Relaxed structures: KCl

Films of KCl with (001) faces were cut to different thicknesses. Each has the bulk's composition, and bare surfaces. The in-plane lattice was held at the bulk's, and all atoms relaxed.

The (001) surface of KCl (Fm-3m), 9.3 Å film, relaxed in PBEsol (Quantum ESPRESSO):
6
Lattice="4.4004 0 0 0 4.4004 0 0 0 19.2229" pbc="T T F"
Cl 0 0 6.489
K 2.2 2.2 6.523
K 0 0 9.611
Cl 2.2 2.2 9.611
Cl 0 0 12.734
K 2.2 2.2 12.7

The (001) surface of KCl (Fm-3m), 12.4 Å film, relaxed in PBEsol (Quantum ESPRESSO):
8
Lattice="4.4004 0 0 0 4.4004 0 0 0 22.3344" pbc="T T F"
Cl 0 0 6.48
K 2.2 2.2 6.518
K 0 0 9.597
Cl 2.2 2.2 9.608
Cl 0 0 12.726
K 2.2 2.2 12.737
K 0 0 15.816
Cl 2.2 2.2 15.855

The (001) surface of KCl (Fm-3m), 18.7 Å film, relaxed in PBEsol (Quantum ESPRESSO):
12
Lattice="4.4004 0 0 0 4.4004 0 0 0 28.5573" pbc="T T F"
Cl 0 0 6.468
K 2.2 2.2 6.504
K 0 0 9.586
Cl 2.2 2.2 9.595
Cl 0 0 12.716
K 2.2 2.2 12.719
K 0 0 15.838
Cl 2.2 2.2 15.842
Cl 0 0 18.963
K 2.2 2.2 18.971
K 0 0 22.053
Cl 2.2 2.2 22.09
